Relaxed structures: Ca2MgZn3

In Ca2MgZn3, one Zn atom in 12 was replaced by Ga or Cd. All runs used one cell of 24 atoms, in which the atoms and the lattice relaxed.

Ca2MgZn3 (R-3m), relaxed in HSE06:
{"group": "R-3m", "cell": {"a": 5.78, "c": 14.0}, "sites": [["Ca", "6c", 0, 0, 0.3768], ["Mg", "3a", 0, 0, 0], ["Zn", "9d", 0, 0.5, 0.5]]}

Ca2MgZn3 (R-3m), relaxed in HSE12s:
{"group": "R-3m", "cell": {"a": 5.814, "c": 14.063}, "sites": [["Ca", "6c", 0, 0, 0.3766], ["Mg", "3a", 0, 0, 0], ["Zn", "9d", 0, 0.5, 0.5]]}

Ga substituting for Zn in Ca2MgZn3 (R-3m), 1 in 12, relaxed in r2SCAN:
{"group": "C2/m", "cell": {"a": 11.313, "b": 11.343, "c": 8.035, "beta": 91.06}, "sites": [["Ca", "4i", 0.1252, 0, 0.3735], ["Ca", "4i", 0.1278, 0.5, 0.3768], ["Ca", "8j", 0.1223, 0.2482, 0.1219], ["Ga", "2a", 0, 0, 0], ["Mg", "4h", 0, 0.2512, 0.5], ["Mg", "4i", 0.2497, 0.5, 0.0009], ["Zn", "2b", 0, 0.5, 0], ["Zn", "4f", 0.25, 0.25, 0.5], ["Zn", "8j", 0.1245, 0.3763, 0.7501], ["Zn", "8j", 0.1279, 0.1268, 0.747]]}

Ga substituting for Zn in Ca2MgZn3 (R-3m), 1 in 12, relaxed in PBEsol:
{"group": "C2/m", "cell": {"a": 11.238, "b": 11.234, "c": 7.968, "beta": 90.86}, "sites": [["Ca", "4i", 0.1259, 0, 0.3743], ["Ca", "4i", 0.1279, 0.5, 0.3773], ["Ca", "8j", 0.1219, 0.2484, 0.1218], ["Ga", "2a", 0, 0, 0], ["Mg", "4h", 0, 0.251, 0.5], ["Mg", "4i", 0.2493, 0.5, 0.0009], ["Zn", "2b", 0, 0.5, 0], ["Zn", "4f", 0.25, 0.25, 0.5], ["Zn", "8j", 0.1245, 0.3762, 0.7498], ["Zn", "8j", 0.128, 0.1268, 0.7471]]}

Ga substituting for Zn in Ca2MgZn3 (R-3m), 1 in 12, relaxed in HSE06:
{"group": "C2/m", "cell": {"a": 11.49, "b": 11.497, "c": 8.167, "beta": 91.2}, "sites": [["Ca", "4i", 0.1249, 0, 0.3728], ["Ca", "4i", 0.1277, 0.5, 0.3762], ["Ca", "8j", 0.1224, 0.2479, 0.1219], ["Ga", "2a", 0, 0, 0], ["Mg", "4h", 0, 0.2511, 0.5], ["Mg", "4i", 0.25, 0, 0.9999], ["Zn", "2b", 0, 0.5, 0], ["Zn", "4f", 0.25, 0.25, 0.5], ["Zn", "8j", 0.1248, 0.3758, 0.7497], ["Zn", "8j", 0.1267, 0.1255, 0.7483]]}

Ga substituting for Zn in Ca2MgZn3 (R-3m), 1 in 12, relaxed in HSE12s:
{"group": "C2/m", "cell": {"a": 11.545, "b": 11.559, "c": 8.209, "beta": 91.26}, "sites": [["Ca", "4i", 0.1249, 0, 0.3728], ["Ca", "4i", 0.1274, 0.5, 0.376], ["Ca", "8j", 0.1225, 0.2479, 0.1221], ["Ga", "2a", 0, 0, 0], ["Mg", "4h", 0, 0.2511, 0.5], ["Mg", "4i", 0.2498, 0, 0], ["Zn", "2b", 0, 0.5, 0], ["Zn", "4f", 0.25, 0.25, 0.5], ["Zn", "8j", 0.1249, 0.3757, 0.7497], ["Zn", "8j", 0.1264, 0.1254, 0.7486]]}

Cd substituting for Zn in Ca2MgZn3 (R-3m), 1 in 12, relaxed in r2SCAN:
{"group": "C2/m", "cell": {"a": 11.383, "b": 11.433, "c": 8.043, "beta": 90.57}, "sites": [["Ca", "4i", 0.1259, 0.5, 0.3778], ["Ca", "4i", 0.1283, 0, 0.3796], ["Ca", "8j", 0.1236, 0.2514, 0.1239], ["Cd", "2a", 0, 0, 0], ["Mg", "4h", 0, 0.2503, 0.5], ["Mg", "4i", 0.2463, 0.5, 0.0013], ["Zn", "2b", 0, 0.5, 0], ["Zn", "4f", 0.25, 0.25, 0.5], ["Zn", "8j", 0.1242, 0.3758, 0.7498], ["Zn", "8j", 0.1302, 0.1292, 0.7451]]}

Cd substituting for Zn in Ca2MgZn3 (R-3m), 1 in 12, relaxed in PBEsol:
{"group": "C2/m", "cell": {"a": 11.3, "b": 11.321, "c": 7.974, "beta": 90.43}, "sites": [["Ca", "4i", 0.1262, 0.5, 0.3782], ["Ca", "4i", 0.1287, 0, 0.3797], ["Ca", "8j", 0.1232, 0.2513, 0.1235], ["Cd", "2a", 0, 0, 0], ["Mg", "4h", 0, 0.2502, 0.5], ["Mg", "4i", 0.2464, 0.5, 0.0013], ["Zn", "2b", 0, 0.5, 0], ["Zn", "4f", 0.25, 0.25, 0.5], ["Zn", "8j", 0.1243, 0.3757, 0.7497], ["Zn", "8j", 0.1303, 0.1285, 0.7453]]}

Cd substituting for Zn in Ca2MgZn3 (R-3m), 1 in 12, relaxed in HSE06:
{"group": "C2/m", "cell": {"a": 11.543, "b": 11.618, "c": 8.171, "beta": 90.61}, "sites": [["Ca", "4i", 0.1258, 0.5, 0.3773], ["Ca", "4i", 0.128, 0, 0.3789], ["Ca", "8j", 0.1237, 0.2512, 0.1241], ["Cd", "2a", 0, 0, 0], ["Mg", "4h", 0, 0.2502, 0.5], ["Mg", "4i", 0.2465, 0.5, 0.001], ["Zn", "2b", 0, 0.5, 0], ["Zn", "4f", 0.25, 0.25, 0.5], ["Zn", "8j", 0.1242, 0.3756, 0.7496], ["Zn", "8j", 0.1297, 0.1281, 0.7455]]}

Cd substituting for Zn in Ca2MgZn3 (R-3m), 1 in 12, relaxed in HSE12s:
{"group": "C2/m", "cell": {"a": 11.598, "b": 11.683, "c": 8.216, "beta": 90.69}, "sites": [["Ca", "4i", 0.1256, 0.5, 0.3771], ["Ca", "4i", 0.1278, 0, 0.3786], ["Ca", "8j", 0.1238, 0.2511, 0.1242], ["Cd", "2a", 0, 0, 0], ["Mg", "4h", 0, 0.2502, 0.5], ["Mg", "4i", 0.2466, 0.5, 0.0009], ["Zn", "2b", 0, 0.5, 0], ["Zn", "4f", 0.25, 0.25, 0.5], ["Zn", "8j", 0.1243, 0.3754, 0.7496], ["Zn", "8j", 0.1294, 0.1277, 0.7456]]}
